Relaxed structures: Sr2AlNbO6

In Sr2AlNbO6, every Sr atom was replaced by Ca, Ba or Pb. Each began in the structure of Sr2AlNbO6, and the atoms and the lattice relaxed within its symmetry.

Ca2AlNbO6 (I4/m), unstable to distortion according to a learned potential, relaxed in optPBE-vdW (VASP):
{"group": "I4/m", "cell": {"a": 5.407, "c": 7.792}, "sites": [["Al", "2a", 0, 0, 0], ["Ca", "4d", 0, 0.5, 0.25], ["Nb", "2b", 0, 0, 0.5], ["O", "4e", 0, 0, 0.2449], ["O", "8h", 0.1909, 0.2995, 0]]}

Ba2AlNbO6 (Fm-3m), relaxed in optPBE-vdW (VASP):
{"group": "Fm-3m", "cell": {"a": 8.038}, "sites": [["Al", "4a", 0, 0, 0], ["Ba", "8c", 0.25, 0.25, 0.25], ["Nb", "4b", 0, 0, 0.5], ["O", "24e", 0, 0, 0.2477]]}

Pb2AlNbO6 (I4/m), relaxed in optPBE-vdW (VASP):
{"group": "I4/m", "cell": {"a": 5.601, "c": 7.921}, "sites": [["Al", "2a", 0, 0, 0], ["Nb", "2b", 0, 0, 0.5], ["O", "4e", 0, 0, 0.246], ["O", "8h", 0.2459, 0.2461, 0], ["Pb", "4d", 0, 0.5, 0.25]]}

Pb2AlNbO6 (I4/m), relaxed in r2SCAN (VASP):
{"group": "I4/m", "cell": {"a": 5.548, "c": 7.845}, "sites": [["Al", "2a", 0, 0, 0], ["Nb", "2b", 0, 0, 0.5], ["O", "4e", 0, 0, 0.2457], ["O", "8h", 0.2456, 0.2458, 0], ["Pb", "4d", 0, 0.5, 0.25]]}

Pb2AlNbO6 (started in I4/m), relaxed in HSE06 (our DFT code):
{"group": "Fm-3m", "cell": {"a": 7.829}, "sites": [["Al", "4a", 0, 0, 0], ["Nb", "4b", 0, 0, 0.5], ["O", "24e", 0, 0, 0.2466], ["Pb", "8c", 0.25, 0.25, 0.25]]}

Ca2AlNbO6 (I4/m), held on the lattice of Sr2AlNbO6, relaxed in optPBE-vdW (VASP):
{"group": "I4/m", "cell": {"a": 5.557, "c": 7.858}, "sites": [["Al", "2a", 0, 0, 0], ["Ca", "4d", 0, 0.5, 0.25], ["Nb", "2b", 0, 0, 0.5], ["O", "4e", 0, 0, 0.2451], ["O", "8h", 0.1971, 0.2972, 0]]}
